Computed properties of Cu2ZnSiSTe3 (Cm)

The starting structure is a calculated one from the Open Quantum Materials Database.

Structure relaxed by HSE06 in our DFT code. Relaxed separately: r2SCAN (our DFT code) and the machine-learned potential PET-MAD-S 1.6.

Computing times, on virtual CPUs of a shared AMD EPYC server
Method | k-points | One run
HSE06 (our DFT code) | 5×5×5 | 2.7 min on 4 CPUs
r2SCAN (our DFT code) | 5×5×5 | 1.9 min on 1 CPU
LAK (VASP) | 5×5×5 | not given
rMS-RPBEl (VASP) | 5×5×5 | not given
HISS (our DFT code) | 3×3×3 | 2 min on 1 CPU
PET-MAD-S 1.6 | n/a | under 1 s on 1 CPU
One run is the wall time to compute the 8-atom cell from scratch, at fixed geometry with those k-points, plus any analysis of its bands, orbitals and charges, which differs between methods. Semilocal runs correct the energies, forces and stresses of HISS (our DFT code) for a coarse k-mesh, and a single run's time leaves them out.

Spin-orbit coupling is left out of the properties listed below, though the crystal holds Te. The formation energy's elemental references include the S8 molecule.

The crystal is monoclinic (Cm). Its primitive cell in POSCAR format:
Cu2ZnSiSTe3
1.0
4.0824 -4.1412 0.0022
4.0824 4.1412 0.0022
-3.9942 0 5.799
Si S Cu Zn Te
1 1 2 1 3
Direct
0.0033 0.0033 0.4629
0.1077 0.1077 0.2381
0.7759 0.222 0.9996
0.222 0.7759 0.9996
0.4701 0.4701 0.4634
0.6252 0.6252 0.2088
0.8776 0.3577 0.7293
0.3577 0.8776 0.7293

Zn has 1 S at 2.44 and 3 Te at 2.65 to 2.72 Å; Cu has 1 S at 2.31 and 3 Te at 2.58 to 2.60 Å; Si has 1 S at 2.18 and 3 Te at 2.52 to 2.54 Å.

At 0 K, HSE06 finds no imaginary vibration at the zone centre.

Property | HSE06 | r2SCAN | PET-MAD-S 1.6
Band gap (eV) | 1.20 | 0.57 | n/a
Formation energy (eV/atom) | −0.378 | −0.312 | −0.328
Volume per atom (Å³) | 24.52 | 24.17 | 24.21
Bulk modulus (GPa) | n/a | n/a | 60
Harmonic-mean electron mass (m_e) | n/a | 0.247 | n/a
Harmonic-mean hole mass (m_e) | n/a | 0.28 | n/a

In HSE06 the gap is indirect. The hybrid HISS in our DFT code disagrees on the band gap, giving 1.56 eV. Local-orbital optB88-vdW in the program SIESTA disagrees on the band gap, giving 0.22 eV.